Relaxed structures: AlNbO4

In AlNbO4, a fraction x of the Al atoms was replaced by Sc. Every composition used one cell of 12 atoms with 2 of these sites, and the atoms and the lattice relaxed.

ScAlNb2O8 (C222), relaxed in PBEsol (VASP):
{"group": "C222", "cell": {"a": 5.46, "b": 9.825, "c": 5.47}, "sites": [["Al", "2d", 0, 0, 0.5], ["Nb", "4k", 0.25, 0.25, 0.746], ["O", "4g", 0, 0.2859, 0], ["O", "4h", 0, 0.2107, 0.5], ["O", "8l", 0.2395, 0.048, 0.7364], ["Sc", "2b", 0, 0.5, 0]]}
